Relaxed structures: MgZn5O6

Biaxial strain was applied to MgZn5O6 in the (10-10) plane. Positive strain is tensile. Indices refer to the conventional cell of the ordered crystal (R3). On the hexagonal axes of the simpler crystal in which Mg and Zn aren't told apart, (10-10) is of the type {11-20}. The atoms and the rest of the lattice relaxed, so that the only stress is the imposed one.

MgZn5O6 (R3), -3% biaxial strain in the (10-10) plane, relaxed in PBEsol (VASP):
12
Lattice="-2.7236 5.0534 1.6805 2.7236 5.0534 1.6805 0 5.0533 -3.3606" pbc="T T T"
O 0.866 5.631 -1.68
Zn 0.89 7.601 -1.698
O 0.045 3.14 -0.001
Mg 0.018 5.1 0
O -1.862 5.628 -0.003
Zn -1.854 7.6 0.006
O 0.046 8.133 0
Zn 0.022 10.117 -0.003
O 0.046 13.219 0.002
Zn -2.701 5.087 1.684
O 0.861 5.629 1.684
Zn 0.899 7.599 1.693

MgZn5O6 (R3), -1.5% biaxial strain in the (10-10) plane, relaxed in PBEsol (VASP):
12
Lattice="-2.7657 5.1315 1.6497 2.7657 5.1315 1.6498 0 5.1315 -3.2996" pbc="T T T"
Zn 0.914 7.704 -1.665
O 0.903 5.731 -1.648
O 0.021 3.193 -0.001
Mg 0.009 5.158 0
O -1.863 5.729 -0.002
Zn -1.869 7.703 0.005
O 0.021 8.28 0
Zn 0.011 10.267 -0.002
O 0.021 13.437 0.001
Zn -2.754 5.153 1.652
O 0.899 5.73 1.65
Zn 0.922 7.703 1.66

MgZn5O6 (R3), +1.5% biaxial strain in the (10-10) plane, relaxed in PBEsol (VASP):
12
Lattice="-2.85 5.2878 1.5947 2.85 5.2878 1.5948 0 5.2878 -3.1893" pbc="T T T"
O 0.968 5.927 -1.592
Zn 0.963 7.915 -1.606
O -0.018 3.301 0
Mg -0.008 5.287 0
O -1.879 5.928 -0.002
Zn -1.901 7.916 0.004
O -0.019 8.564 0
Zn -0.01 10.564 0.003
O -0.019 13.868 0
Zn 2.839 5.289 1.592
O 0.965 5.927 1.594
Zn 0.969 7.916 1.602

MgZn5O6 (R3), +3% biaxial strain in the (10-10) plane, relaxed in PBEsol (VASP):
12
Lattice="-2.8921 5.3659 1.5709 2.8921 5.3659 1.571 -0.0001 5.366 -3.1422" pbc="T T T"
O 0.998 6.022 -1.569
Zn 0.985 8.023 -1.581
O -0.035 3.355 0.001
Mg -0.015 5.355 0
O -1.891 6.026 -0.002
Zn -1.92 8.025 0.003
O -0.035 8.701 0
Zn -0.019 10.714 0.005
O -0.036 14.082 -0.001
Zn 2.872 5.359 1.566
O 0.995 6.023 1.57
Zn 0.992 8.023 1.578

MgZn5O6 (R3), +3% biaxial strain in the (10-10) plane, other dimensions held, relaxed in PBEsol (VASP):
12
Lattice="-2.8921 5.3659 1.6211 2.8921 5.3659 1.6211 0 5.3659 -3.2422" pbc="T T T"
O 0.982 6.014 -1.62
Zn 0.975 8.034 -1.632
O -0.017 3.344 0
Mg -0.006 5.364 0
O -1.911 6.015 -0.002
Zn -1.932 8.034 0.003
O -0.017 8.689 0
Zn -0.008 10.724 0.002
O -0.018 14.072 0
Zn 2.884 5.37 1.619
O 0.979 6.014 1.622
Zn 0.981 8.034 1.629
